Ti2V3 (Fmmm)

Ti2V3 was modelled from Ta2Nb3 (Fmmm; itself a constructed crystal) by replacing Nb by V, then replacing Ta by Ti.

How was it computed?
The geometry is from r2SCAN (500 eV cutoff) under symmetry constraints. Values from the hybrid HSE06, PBEsol and the machine-learned potential MACE-MPA-0 follow a separate relaxation.

Computing times, on virtual CPUs of a shared AMD EPYC server
Method | k-points | One run
r2SCAN | 14×14×14 | 2.1 min on 1 CPU
PBEsol | 14×14×14 | 82 s on 1 CPU
r2SCAN+SOC | 14×14×14 | 2.1 min on 2 CPUs
HSE06 | 11×11×11 | 38 s on 12 CPUs
MACE-MPA-0 | n/a | under 1 s on 1 CPU
One run is the wall time to compute the 5-atom cell from scratch, at fixed geometry with those k-points, plus any analysis of its bands, orbitals and charges, which differs between methods.

HSE06 tends to make a metal's bands too wide and its moments too large, so a GGA is often nearer to measurement. The density of states is a broadened average over interpolated bands, and can be 20% or more from the value at the Fermi level itself.

Where are the atoms?
The crystal is orthorhombic (Fmmm). Its primitive cell in extended XYZ format, in Å:
5
Lattice="1.5382 2.2531 0 -1.5382 2.2531 0 1.5382 0 10.6643" pbc="T T T"
V 0 0 0
V 1.538 2.253 8.752
V 0 2.253 1.912
Ti 1.538 2.253 4.061
Ti 0 2.253 6.603

What is known of its stability?
At 0 K, r2SCAN finds it unstable, with imaginary vibration at the zone centre (down to 27i cm⁻¹). In r2SCAN it is unstable against its elements.

What does the calculation predict?
Property | Method and value
Formation energy (eV/atom) | r2SCAN gives 0.079, HSE06 gives 0.099, PBEsol gives 0.064, MACE-MPA-0 gives 0.066
Volume per atom (Å³) | r2SCAN gives 14.78, HSE06 gives 14.67, PBEsol gives 14.35, MACE-MPA-0 gives 14.80
Density of states at E_F (states/eV per atom) | r2SCAN gives 1.61, HSE06 gives 1.16, PBEsol gives 1.70
Highest phonon at Γ (cm⁻¹) | r2SCAN gives 251, HSE06 gives 276, PBEsol gives 244, MACE-MPA-0 gives 269

It has no band gap in r2SCAN, and the states at the Fermi level are mainly V d and Ti d. It has none in HSE06 either.

What has been measured?
A sample of this composition has been made, with a cell that fits Im-3m (Johnsen, 1985).